Relaxed structures: BaMg2AuSi

In BaMg2AuSi, a fraction x of the Au atoms was replaced by Ag. Every composition used one cell of 10 atoms with 2 of these sites, and the atoms and the lattice relaxed.

BaMg2AuSi (Fmm2), relaxed in r2SCAN (VASP):
{"group": "Fmm2", "cell": {"a": 6.481, "b": 6.491, "c": 11.602}, "sites": [["Au", "4a", 0, 0, 0.3821], ["Ba", "4a", 0, 0, 0.9995], ["Mg", "8b", 0.25, 0.25, 0.2406], ["Si", "4a", 0, 0, 0.6057]]}

BaMg2AuSi (Fmm2), relaxed in PBEsol (GPAW):
{"group": "Fmm2", "cell": {"a": 6.45, "b": 6.462, "c": 11.495}, "sites": [["Au", "4a", 0, 0, 0.3822], ["Ba", "4a", 0, 0, 0.0003], ["Mg", "8b", 0.25, 0.25, 0.2412], ["Si", "4a", 0, 0, 0.6036]]}

BaMg2AuSi (Fmm2), relaxed in MS-PBEl (VASP):
{"group": "Fmm2", "cell": {"a": 6.518, "b": 6.529, "c": 11.63}, "sites": [["Au", "4a", 0, 0, 0.3831], ["Ba", "4a", 0, 0, 0.9998], ["Mg", "8b", 0.25, 0.25, 0.2406], ["Si", "4a", 0, 0, 0.6044]]}

BaMg2AuSi (Fmm2), relaxed in LDA (SIESTA):
{"group": "Fmm2", "cell": {"a": 6.392, "b": 6.403, "c": 11.375}, "sites": [["Au", "4a", 0, 0, 0.3816], ["Ba", "4a", 0, 0, 0.0004], ["Mg", "8b", 0.25, 0.25, 0.2416], ["Si", "4a", 0, 0, 0.6034]]}

Ba2Mg4AgAuSi2 (Amm2), relaxed in PBEsol (GPAW):
{"group": "Amm2", "cell": {"a": 6.449, "b": 6.463, "c": 11.616}, "sites": [["Ag", "2b", 0.5, 0, 0.8848], ["Au", "2a", 0, 0, 0.3825], ["Ba", "2a", 0, 0, 0.0003], ["Ba", "2b", 0.5, 0, 0.5006], ["Mg", "8f", 0.2462, 0.2478, 0.2399], ["Si", "2a", 0, 0, 0.602], ["Si", "2b", 0.5, 0, 0.1071]]}

Ba2Mg4AgAuSi2 (Amm2), relaxed in MS-PBEl (VASP):
{"group": "Amm2", "cell": {"a": 6.521, "b": 6.53, "c": 11.795}, "sites": [["Ag", "2b", 0.5, 0, 0.8848], ["Au", "2a", 0, 0, 0.3835], ["Ba", "2a", 0, 0, 0.0001], ["Ba", "2b", 0.5, 0, 0.5002], ["Mg", "8f", 0.245, 0.2473, 0.2392], ["Si", "2a", 0, 0, 0.6024], ["Si", "2b", 0.5, 0, 0.1093]]}

Ba2Mg4AgAuSi2 (Amm2), relaxed in LDA (SIESTA):
{"group": "Amm2", "cell": {"a": 6.388, "b": 6.402, "c": 11.496}, "sites": [["Ag", "2b", 0.5, 0, 0.8836], ["Au", "2a", 0, 0, 0.382], ["Ba", "2a", 0, 0, 0.0005], ["Ba", "2b", 0.5, 0, 0.5003], ["Mg", "8f", 0.2467, 0.2481, 0.2405], ["Si", "2a", 0, 0, 0.6019], ["Si", "2b", 0.5, 0, 0.1065]]}

BaMg2AgSi (Fmm2), relaxed in r2SCAN (VASP):
{"group": "Fmm2", "cell": {"a": 6.468, "b": 6.484, "c": 11.988}, "sites": [["Ag", "4a", 0, 0, 0.3856], ["Ba", "4a", 0, 0, 0.9997], ["Mg", "8b", 0.25, 0.25, 0.2374], ["Si", "4a", 0, 0, 0.6083]]}

BaMg2AgSi (Fmm2), relaxed in PBEsol (GPAW):
{"group": "Fmm2", "cell": {"a": 6.438, "b": 6.465, "c": 11.76}, "sites": [["Ag", "4a", 0, 0, 0.3851], ["Ba", "4a", 0, 0, 0.0007], ["Mg", "8b", 0.25, 0.25, 0.2387], ["Si", "4a", 0, 0, 0.6053]]}

BaMg2AgSi (Fmm2), relaxed in MS-PBEl (VASP):
{"group": "Fmm2", "cell": {"a": 6.512, "b": 6.532, "c": 11.993}, "sites": [["Ag", "4a", 0, 0, 0.3852], ["Ba", "4a", 0, 0, 0.0007], ["Mg", "8b", 0.25, 0.25, 0.2377], ["Si", "4a", 0, 0, 0.6073]]}

BaMg2AgSi (Fmm2), relaxed in LDA (SIESTA):
{"group": "Fmm2", "cell": {"a": 6.378, "b": 6.404, "c": 11.627}, "sites": [["Ag", "4a", 0, 0, 0.384], ["Ba", "4a", 0, 0, 0.0005], ["Mg", "8b", 0.25, 0.25, 0.2395], ["Si", "4a", 0, 0, 0.605]]}
